Relaxed structures: In2AlPAs2

In In2AlPAs2, one In atom in 8 (next to 1 As and 3 P) was replaced by Cd, Sn or Pb. All runs used one cell of 24 atoms, in which the atoms and the lattice relaxed.

In2AlPAs2 (P3m1), relaxed in PBE (VASP):
{"group": "P3m1", "cell": {"a": 4.212, "c": 10.318}, "sites": [["Al", "1c", "2/3", "1/3", 0.4161], ["As", "1a", 0, 0, 0.3438], ["As", "1c", "2/3", "1/3", 0.6555], ["In", "1a", 0, 0, 0.0838], ["In", "1b", "1/3", "2/3", 0.7508], ["P", "1b", "1/3", "2/3", 0]]}

Cd substituting for In (next to 1 As and 3 P) in In2AlPAs2 (P3m1), 1 in 8, relaxed in PBE (VASP):
{"group": "P3m1", "cell": {"a": 8.391, "c": 10.366}, "sites": [["Al", "1b", "1/3", "2/3", 0.5877], ["Al", "3d", 0.3305, 0.1652, 0.5846], ["As", "1a", 0, 0, 0.6559], ["As", "1b", "1/3", "2/3", 0.3486], ["As", "3d", 0.3342, 0.1671, 0.3448], ["As", "3d", 0.5004, 0.0008, 0.658], ["Cd", "1a", 0, 0, 0.9134], ["In", "1c", "2/3", "1/3", 0.2441], ["In", "3d", 0.004, 0.502, 0.918], ["In", "3d", 0.1674, 0.3348, 0.2449], ["P", "1c", "2/3", "1/3", 0.9978], ["P", "3d", 0.1658, 0.3316, 0.0004]]}

Sn substituting for In (next to 1 As and 3 P) in In2AlPAs2 (P3m1), 1 in 8, spin-polarized, relaxed in PBE (VASP):
{"group": "P3m1", "cell": {"a": 8.47, "c": 10.353}, "sites": [["Al", "1b", "1/3", "2/3", 0.5825], ["Al", "3d", 0.3358, 0.1679, 0.5843], ["As", "1a", 0, 0, 0.6549], ["As", "1b", "1/3", "2/3", 0.3432], ["As", "3d", 0.0006, 0.5003, 0.655], ["As", "3d", 0.3332, 0.1666, 0.3454], ["In", "1c", "2/3", "1/3", 0.2508], ["In", "3d", 0.1662, 0.3324, 0.2508], ["In", "3d", 0.5017, 0.0033, 0.9141], ["P", "1c", "2/3", "1/3", 0.0016], ["P", "3d", 0.1678, 0.3357, 0.0001], ["Sn", "1a", 0, 0, 0.9178]]}

Pb substituting for In (next to 1 As and 3 P) in In2AlPAs2 (P3m1), 1 in 8, spin-polarized, relaxed in PBE (VASP):
{"group": "P3m1", "cell": {"a": 8.482, "c": 10.399}, "sites": [["Al", "1b", "1/3", "2/3", 0.5872], ["Al", "3d", 0.3365, 0.1683, 0.5809], ["As", "1a", 0, 0, 0.6393], ["As", "1b", "1/3", "2/3", 0.3501], ["As", "3d", 0.3355, 0.1677, 0.3427], ["As", "3d", 0.5002, 0.0004, 0.6569], ["In", "1c", "2/3", "1/3", 0.2458], ["In", "3d", 0.1679, 0.3358, 0.2532], ["In", "3d", 0.5004, 0.0007, 0.9159], ["P", "1c", "2/3", "1/3", 0.9982], ["P", "3d", 0.1736, 0.3472, 0.0056], ["Pb", "1a", 0, 0, 0.9141]]}
